Nb4MnRu (Pmmn)

Nb4MnRu was built from Ti4MnRu (Pmmn) by replacing Ti by Nb.

Structure relaxed by r2SCAN in the program VASP. Relaxed separately: PBEsol (VASP) and the machine-learned potential PET-OMat-S.

Computing times, on virtual CPUs of a shared Intel Xeon server
Method | k-points | One run
r2SCAN (VASP) | 11×7×3 | 3.2 min on 16 CPUs
PBEsol (VASP) | 11×7×3 | 2.5 min on 8 CPUs
PET-OMat-S | n/a | under 1 s on 1 CPU
One run is the wall time to compute the 12-atom cell from scratch, at fixed geometry with those k-points, plus any analysis of its bands, orbitals and charges, which differs between methods.

The properties listed below are for a state with no moment on Mn. The formation energy's elemental references include antiferromagnetic fcc Mn. The density of states is a broadened average over interpolated bands, and can be 20% or more from the value at the Fermi level itself.

The crystal is orthorhombic (Pmmn). Its primitive cell in extended XYZ format, in Å:
12
Lattice="0 3.1524 0 0 0 4.501 13.5361 0 0" pbc="T T T"
Nb 0.026 0 0
Nb 13.51 1.576 2.251
Nb 4.5 0 0
Nb 9.036 1.576 2.251
Nb 2.392 0 2.251
Nb 11.144 1.576 0
Nb 6.673 0 2.251
Nb 6.863 1.576 0
Mn 9.042 0 0
Mn 4.494 1.576 2.251
Ru 11.235 0 2.251
Ru 2.301 1.576 0

At 0 K, PET-OMat-S finds no imaginary vibration in a supercell of 48 atoms.

Method | Formation energy (eV/atom) | Volume per atom (Å³) | Bulk modulus (GPa) | Density of states within 0.4 eV of E_F (states/eV per atom)
r2SCAN | −0.099 | 16.01 | n/a | 0.63
PBEsol | −0.133 | 15.61 | n/a | 0.74
PET-OMat-S | −0.118 | 16.35 | 202 | n/a

It has no band gap in r2SCAN, and the states at the Fermi level are mainly Nb d.